Relaxed structures: FeS

In a sheet of FeS, a fraction x of the Fe atoms was replaced by Ni. Every composition used one cell of 8 atoms with 4 of these sites, and the atoms and the in-plane lattice relaxed.

A sheet of Fe3NiS4, relaxed in PBE (GPAW) (doubtful):
8
Lattice="-3.6012 3.6012 0 -3.6012 -3.6012 0 0 0 15.4328" pbc="T T F"
S -3.656 -1.801 6.469
S -3.547 1.801 6.469
Ni -1.801 -1.801 7.716
Fe -3.601 0 7.716
Fe 0 0 7.716
Fe -1.801 1.801 7.716
S -5.402 -0.054 8.964
S -1.801 0.054 8.964

A sheet of FeNiS2, spin-polarized, relaxed in PBE (GPAW):
8
Lattice="-3.6727 3.6727 0 -3.6727 -3.6727 0 0 0 15.4283" pbc="T T F"
S -3.673 -1.836 6.489
S -3.673 1.836 6.489
Ni -1.836 -1.836 7.714
Fe -3.673 0 7.714
Fe 0 0 7.714
Ni -1.836 1.836 7.714
S -5.509 0 8.939
S -1.836 0 8.939

A sheet of FeNi3S4, spin-polarized, relaxed in PBE (GPAW):
8
Lattice="-3.7146 3.7146 0 -3.7146 -3.7146 0 0 0 15.4238" pbc="T T F"
S -3.715 -1.895 6.49
S -3.715 1.895 6.49
Ni -1.857 -1.857 7.712
Ni -3.715 0 7.712
Fe 0 0 7.712
Ni -1.857 1.857 7.712
S -5.61 0 8.934
S -1.819 0 8.934

A sheet of NiS, relaxed in PBE (GPAW):
8
Lattice="-3.7867 3.7867 0 -3.7867 -3.7867 0 0 0 15.4193" pbc="T T F"
S -3.787 -1.893 6.56
S -3.787 1.893 6.56
Ni -1.893 -1.893 7.71
Ni -3.787 0 7.71
Ni 0 0 7.71
Ni -1.893 1.893 7.71
S -5.68 0 8.86
S -1.893 0 8.86
